Crystal record: Cs2AgTlCl2F4 (I4/mmm)

Cs2AgTlCl2F4 was derived from Cs2AgTlF6 (Fm-3m) by replacing 33.3% of the F by Cl in an ordered pattern.

Method
We optimised the atoms and lattice with plane-wave r2SCAN in our DFT code, keeping the symmetry. We then ran G0W0@HSE06 (VASP) on the result. For comparison we relaxed it with PBEsol (our DFT code).

Computing times, on virtual CPUs of a shared Intel Xeon server
Method | k-points | One run
r2SCAN (our DFT code) | 5×5×5 | 2.2 min on 1 CPU
PBEsol (our DFT code) | 5×5×5 | 70 s on 1 CPU
r2SCAN+SOC (our DFT code) | 5×5×5 | 4.2 min on 2 CPUs
HSE06 (VASP) | 3×3×3 | not given
r2SCANh (our DFT code) | 3×3×3 | 1.9 min on 2 CPUs
G0W0@HSE06 (VASP) | 2×2×2 | not given
evGW@r2SCAN (VASP) | 2×2×2 | not given
One run is the wall time to compute the 10-atom cell from scratch, at fixed geometry with those k-points, plus any analysis of its bands, orbitals and charges, which differs between methods. Semilocal runs correct the energies, forces and stresses of r2SCANh (our DFT code) for a coarse k-mesh, and a single run's time leaves them out.

A machine-learned potential finds that this structure, once disturbed, distorts and gains at least 15 meV per atom. The G0W0@HSE06 gap is rough, as its basis and k-mesh aren't fully converged. Spin-orbit coupling is left out of the properties listed below, though the crystal holds Tl.

Structure
{"space_group": "I4/mmm (No. 139)", "abc_angstrom": [6.793, 6.793, 10.163], "angles": [90, 90, 90], "sites": [["Cl", "4e", 0, 0, 0.2579], ["F", "8h", 0.2265, 0.2265, 0], ["Ag", "2b", 0, 0, 0.5], ["Cs", "4d", 0, 0.5, 0.25], ["Tl", "2a", 0, 0, 0]]}

Properties
Property | r2SCAN | G0W0@HSE06 | PBEsol
Band gap (eV) | 1.16 | 3.38 | 0.69
Formation energy (eV/atom) | −1.991 | n/a | −1.784
Volume per atom (Å³) | 23.45 | n/a | 22.96
Harmonic-mean electron mass (m_e) | 0.476 | n/a | 0.569
Harmonic-mean hole mass (m_e) | 1.02 | n/a | 0.99

In r2SCAN the gap is direct; the valence edge is mainly Ag d and Cl p. evGW@r2SCAN tends to overestimate gaps. The self-consistent evGW@r2SCAN in the program VASP gives a band gap of 3.64 eV.

Stability
At 0 K, r2SCAN finds it unstable, with imaginary vibration at the zone centre (down to 41i cm⁻¹).